Relaxed structures: Hf2ZrSn2Se10

In Hf2ZrSn2Se10, every Se atom was replaced by S or Te. Each began in the structure of Hf2ZrSn2Se10, and the atoms and the lattice relaxed within its symmetry.

Hf2ZrSn2Se10 (P-3m1), relaxed in r2SCAN+D3(BJ) (VASP):
{"group": "P-3m1", "cell": {"a": 3.784, "c": 31.059}, "sites": [["Hf", "2c", 0, 0, 0.3014], ["Se", "2d", "1/3", "2/3", 0.1521], ["Se", "2d", "1/3", "2/3", 0.3509], ["Se", "2d", "1/3", "2/3", 0.5505], ["Se", "2d", "1/3", "2/3", 0.7481], ["Se", "2d", "1/3", "2/3", 0.9501], ["Sn", "2c", 0, 0, 0.101], ["Zr", "1b", 0, 0, 0.5]]}

Hf2ZrSn2S10 (P-3m1), relaxed in rev-vdW-DF2 (VASP):
{"group": "P-3m1", "cell": {"a": 3.65, "c": 29.239}, "sites": [["Hf", "2c", 0, 0, 0.3016], ["S", "2d", "1/3", "2/3", 0.1524], ["S", "2d", "1/3", "2/3", 0.3508], ["S", "2d", "1/3", "2/3", 0.55], ["S", "2d", "1/3", "2/3", 0.7475], ["S", "2d", "1/3", "2/3", 0.95], ["Sn", "2c", 0, 0, 0.1012], ["Zr", "1b", 0, 0, 0.5]]}

Hf2ZrSn2Te10 (P-3m1), relaxed in rev-vdW-DF2 (VASP):
{"group": "P-3m1", "cell": {"a": 4.007, "c": 33.18}, "sites": [["Hf", "2c", 0, 0, 0.3012], ["Sn", "2c", 0, 0, 0.0987], ["Te", "2d", "1/3", "2/3", 0.1541], ["Te", "2d", "1/3", "2/3", 0.3538], ["Te", "2d", "1/3", "2/3", 0.5535], ["Te", "2d", "1/3", "2/3", 0.7513], ["Te", "2d", "1/3", "2/3", 0.9584], ["Zr", "1b", 0, 0, 0.5]]}

Hf2ZrSn2S10 (P-3m1), held on the lattice of Hf2ZrSn2Se10, relaxed in r2SCAN+D3(BJ) (VASP):
{"group": "P-3m1", "cell": {"a": 3.784, "c": 31.065}, "sites": [["Hf", "2c", 0, 0, 0.3039], ["S", "2d", "1/3", "2/3", 0.1515], ["S", "2d", "1/3", "2/3", 0.3478], ["S", "2d", "1/3", "2/3", 0.5449], ["S", "2d", "1/3", "2/3", 0.74], ["S", "2d", "1/3", "2/3", 0.9402], ["Sn", "2c", 0, 0, 0.1056], ["Zr", "1b", 0, 0, 0.5]]}

Hf2ZrSn2S10 (P-3m1), held on the lattice of Hf2ZrSn2Se10, relaxed in rev-vdW-DF2 (VASP):
{"group": "P-3m1", "cell": {"a": 3.79, "c": 30.826}, "sites": [["Hf", "2c", 0, 0, 0.3062], ["S", "2d", "1/3", "2/3", 0.1543], ["S", "2d", "1/3", "2/3", 0.3509], ["S", "2d", "1/3", "2/3", 0.5455], ["S", "2d", "1/3", "2/3", 0.7385], ["S", "2d", "1/3", "2/3", 0.9402], ["Sn", "2c", 0, 0, 0.107], ["Zr", "1b", 0, 0, 0.5]]}
